Computed properties of Ag5PBr2 (R-3m)

Ag5PBr2 was modelled from Ag5NI2 (R-3m; itself made from Li5NCl2 by substitution) by replacing I by Br, then replacing N by P.

Method
We optimised the atoms and lattice with plane-wave PBEsol, keeping the symmetry. For comparison we relaxed it with the machine-learned potential MACE-MPA-0.

Computing times, on virtual CPUs of a shared Intel Xeon (Granite Rapids) server
Method | k-points | One run
PBEsol | 10×10×10 | 4.1 min on 1 CPU
MACE-MPA-0 | n/a | under 1 s on 1 CPU
One run is the wall time to compute the 8-atom cell from scratch, at fixed geometry with those k-points, plus any analysis of its bands, orbitals and charges, which differs between methods.

A machine-learned potential finds that this structure, once disturbed, distorts and gains at least 81 meV per atom. The density of states is a broadened average over interpolated bands, and can be 20% or more from the value at the Fermi level itself. The formation energy's elemental references include the Br2 molecule and orthorhombic P.

Structure
The crystal is trigonal (R-3m). Its primitive cell in extended XYZ format, in Å:
8
Lattice="2.1418 3.7096 0 -2.1418 3.7096 0 0 -2.4731 10.8668" pbc="T T T"
P 0 0 0
Ag 0 2.473 5.433
Ag 0 4.946 8.434
Ag 0 0 2.432
Ag 0 4.946 0.674
Ag 0 0 10.193
Br 0 0 6.917
Br 0 4.946 3.95

Properties
Method | Formation energy (eV/atom) | Volume per atom (Å³) | Bulk modulus (GPa) | Density of states at E_F (states/eV per atom)
PBEsol | −0.030 | 21.58 | n/a | 0.18
MACE-MPA-0 | −0.100 | 23.13 | 38 | n/a

It has no band gap in PBEsol.

Stability
At 0 K, MACE-MPA-0 finds a vibration that is very soft or unstable.